Relaxed structures: LiCl

The crystal structure of LiCl was changed from rocksalt to CsCl type or wurtzite. The composition was held, and the atoms and the lattice relaxed within each structure's symmetry.

LiCl (Pm-3m), unstable to distortion according to a learned potential, relaxed in PBEsol (VASP):
{"group": "Pm-3m", "cell": {"a": 3.227}, "sites": [["Cl", "1b", 0.5, 0.5, 0.5], ["Li", "1a", 0, 0, 0]]}

LiCl (Pm-3m), unstable to distortion according to a learned potential, relaxed in LDA (Quantum ESPRESSO):
{"group": "Pm-3m", "cell": {"a": 3.177}, "sites": [["Cl", "1b", 0.5, 0.5, 0.5], ["Li", "1a", 0, 0, 0]]}

LiCl (P63mc), relaxed in PBEsol (VASP):
{"group": "P6_3mc", "cell": {"a": 3.882, "c": 6.167}, "sites": [["Cl", "2b", "1/3", "2/3", 0.9961], ["Li", "2b", "1/3", "2/3", 0.3789]]}

LiCl (P63mc), relaxed in LDA (Quantum ESPRESSO):
{"group": "P6_3mc", "cell": {"a": 3.8, "c": 6.037}, "sites": [["Cl", "2b", "1/3", "2/3", 0.9961], ["Li", "2b", "1/3", "2/3", 0.3789]]}

LiCl (P63mc), relaxed in rev-vdW-DF2 (CP2K):
{"group": "P6_3mc", "cell": {"a": 3.91, "c": 6.228}, "sites": [["Cl", "2b", "1/3", "2/3", 0.9963], ["Li", "2b", "1/3", "2/3", 0.3787]]}
